Monoclinic AgCoAs2O7 from first principles

The starting structure is that of LiMoP2O7 (P21), with Mo replaced by Co, P replaced by As, and Li replaced by Ag.

VASP relaxed the atoms and the lattice in PBE+U, with PBE PAW potentials (O, Co, As, Ag), a 520 eV cutoff, Gaussian smearing of 0.05 eV, U = 3.32 eV on Co d and 5×3×3 k-points along the computed cell's own vectors. r2SCAN was run once at that geometry, with no U, from the same starting spins. The spins are collinear and spin–orbit coupling is left out, so no moment has an orbital part. An atom's moment is the part within a sphere round it, so the atoms' moments needn't add up to the cell's. In a test, such moments on V to Ni lay typically 0.2 to 0.4 μB from measured ordered moments. In a test, a search of spin orders like the one below ended with antiparallel spins for three in four known antiferromagnets, and with parallel ones for seven in eight ferromagnets.

Computing times, on virtual CPUs of a shared server
Method | k-points | Work | Runs | Total CPU time
PBE+U (VASP) | 5×3×3 | 1 cell of 22 atoms, relaxed | 24 | 19 h
r2SCAN (VASP) | 5×3×3 | 1 cell of 22 atoms, fixed geometry | 1 | 2.9 h
A total includes any relaxation, mostly from another method's geometry, and further runs for band edges, spin states, other properties or references, whose cells and meshes can differ.

The PBE+U formation energy is against the pure elements, each relaxed by the same method but with no U on Co. It includes the fitted corrections of Wang et al. (2021) that the Materials Project uses: −0.687 eV for each O and −1.638 eV for each Co. In a test on known compounds, such values lay typically 0.05 eV per atom from measured enthalpies, and over 0.18 in one case of ten. It doesn't show whether the crystal is stable against other compounds.

The crystal is monoclinic (P21). Its 22-atom cell in POSCAR format:
AgCoAs2O7
1.0
5.1856 0 -0.0654
0 8.7304 0
-2.4644 0 7.0316
O Co As Ag
14 2 4 2
Direct
0.6604 0.9647 0.4747
0.1104 0.8611 0.7519
0.2271 0.1397 0.4875
0.7717 0.6397 0.5106
0.3384 0.4647 0.5234
0.8884 0.3611 0.2462
0.586 0.6798 0.8457
0.4128 0.1798 0.1524
0.9052 0.327 0.6321
0.8798 0.0595 0.0662
0.607 0.3054 0.8689
0.3918 0.8054 0.1292
0.119 0.5595 0.9319
0.0937 0.827 0.366
0.2625 0.0032 0.2563
0.7363 0.5032 0.7418
0.69 0.2142 0.0896
0.3088 0.7142 0.9085
0.0991 0.3204 0.4887
0.8997 0.8204 0.5094
0.6749 0.1168 0.7028
0.3239 0.6168 0.2953

Spin moments in μB, in the same order of atoms:
PBE+U: −0.07 0.00 −0.05 −0.05 −0.07 0.00 0.02 0.02 −0.03 −0.04 −0.13 −0.13 −0.04 −0.03 2.69 2.69 0.02 0.02 0.01 0.01 −0.38 −0.38
r2SCAN: 0.04 0.01 0.07 0.07 0.04 0.01 0.09 0.09 0.05 0.07 0.07 0.07 0.07 0.05 2.89 2.89 0.01 0.01 0.01 0.01 0.04 0.04

Net spin moment of the 22-atom cell: PBE+U gives 4.00 μB, r2SCAN gives 6.85 μB
Formation energy: PBE+U gives −1.373 eV/atom
Volume: PBE+U gives 14.41 Å³ per atom

In PBE+U the state given has antiparallel spins that don't cancel, and a gap at the computed k-points. Its spins started with sizes of 4 μB on Co. The crystal was first relaxed from a start with parallel spins, and one other pattern of signs was then tried at that geometry. The first state was taken further. The other had antiparallel spins that cancel, and lay 111 meV per atom of Co above it. An order that wasn't tried may lie lower. While the symmetry was kept, the lowest of these states had partly filled d levels and no gap. So it was relaxed again with no symmetry, which lets the d orbitals fill otherwise. That lowered it by 9 meV per atom, and gave the structure and values here. The orders weren't compared again. Any distortions of under 0.02 Å were then averaged out. r2SCAN reached another spin state than PBE+U did.